Zn4CuGaO6 (P2/m)

This crystal was built from Mg4CuGaO6 (P2/m; itself made from Mg2ZnO3 by substitution) by replacing Mg by Zn.

We optimised the atoms and lattice with plane-wave PBEsol in VASP, keeping the symmetry. For comparison we relaxed it with the machine-learned potential SevenNet-l3i5.

Computing times, on virtual CPUs of a shared server
Method | k-points | One run
PBEsol (VASP) | 6×10×4 | 3.3 min on 4 CPUs
SevenNet-l3i5 | n/a | 1.3 s on 1 CPU
One run is the wall time to compute the 12-atom cell from scratch, at fixed geometry with those k-points, plus any analysis of its bands, orbitals and charges, which differs between methods.

A machine-learned potential finds that this structure, once disturbed, distorts and gains at least 96 meV per atom. The density of states is a broadened average over interpolated bands, and can be 20% or more from the value at the Fermi level itself. The orbitals' densities at the program's own Fermi level add up to more than the PBEsol density of states. Two such values in three are over 10% too low, and some by half.

data_Zn4CuGaO6
_symmetry_space_group_name_H-M 'P2/m'
_symmetry_Int_Tables_number 10
_cell_length_a 5.274
_cell_length_b 3.049
_cell_length_c 7.4
_cell_angle_alpha 90
_cell_angle_beta 94.38
_cell_angle_gamma 90
loop_
_atom_site_label
_atom_site_fract_x
_atom_site_fract_y
_atom_site_fract_z
O1 0.7817 0.5 0.1835
O2 0.3304 0 0.1462
O3 0 0 0.5
O4 0.5 0.5 0.5
Zn1 0.1419 0.5 0.3249
Zn2 0.6545 0 0.3418
Cu1 0 0 0
Ga1 0.5 0.5 0

Method | Formation energy (eV/atom) | Volume per atom (Å³) | Density of states within 0.4 eV of E_F (states/eV per atom)
PBEsol | −1.261 | 9.89 | 0.10
SevenNet-l3i5 | −1.179 | 10.37 | n/a

It has no band gap in PBEsol, and the states at the Fermi level are mainly Cu d and O p. Local-orbital LDA in the program SIESTA disagrees on the formation energy, giving −1.591 eV/atom.

At 0 K, SevenNet-l3i5 finds it unstable, with imaginary vibration at the zone centre (down to 124i cm⁻¹).